Relaxed structures: MoCo4Pt

One point defect at a time was put into MoCo4Pt: Pt vacancy; Mo-on-Pt antisite. The perfect cell has 24 atoms. Its lattice was held, and the atoms relaxed.

A neutral Pt vacancy in MoCo4Pt (F-43m), 24-atom cell, spin-polarized, relaxed in r2SCAN (VASP) (doubtful):
{"group": "P-43m", "cell": {"a": 6.65}, "sites": [["Co", "4e", 0.1248, 0.1248, 0.8752], ["Co", "12i", 0.1263, 0.3757, 0.6243], ["Mo", "4e", 0.246, 0.246, 0.246], ["Pt", "3d", 0, 0, 0.5]]}

A neutral Pt vacancy in MoCo4Pt (F-43m), 24-atom cell, spin-polarized, relaxed in PBEsol (VASP):
{"group": "P-43m", "cell": {"a": 6.524}, "sites": [["Co", "4e", 0.1251, 0.1251, 0.8749], ["Co", "12i", 0.1282, 0.3762, 0.6238], ["Mo", "4e", 0.2471, 0.2471, 0.2471], ["Pt", "3d", 0, 0, 0.5]]}

A neutral Mo-on-Pt antisite in MoCo4Pt (F-43m), 24-atom cell, spin-polarized, relaxed in r2SCAN (VASP):
{"group": "P-43m", "cell": {"a": 6.65}, "sites": [["Co", "4e", 0.1247, 0.1247, 0.8753], ["Co", "12i", 0.1241, 0.3743, 0.6257], ["Mo", "1b", 0.5, 0.5, 0.5], ["Mo", "4e", 0.2494, 0.2494, 0.2494], ["Pt", "3d", 0, 0, 0.5]]}

A neutral Mo-on-Pt antisite in MoCo4Pt (F-43m), 24-atom cell, spin-polarized, relaxed in PBEsol (VASP):
{"group": "P-43m", "cell": {"a": 6.524}, "sites": [["Co", "4e", 0.1259, 0.1259, 0.8741], ["Co", "12i", 0.1278, 0.3761, 0.6239], ["Mo", "1b", 0.5, 0.5, 0.5], ["Mo", "4e", 0.2479, 0.2479, 0.2479], ["Pt", "3d", 0, 0, 0.5]]}
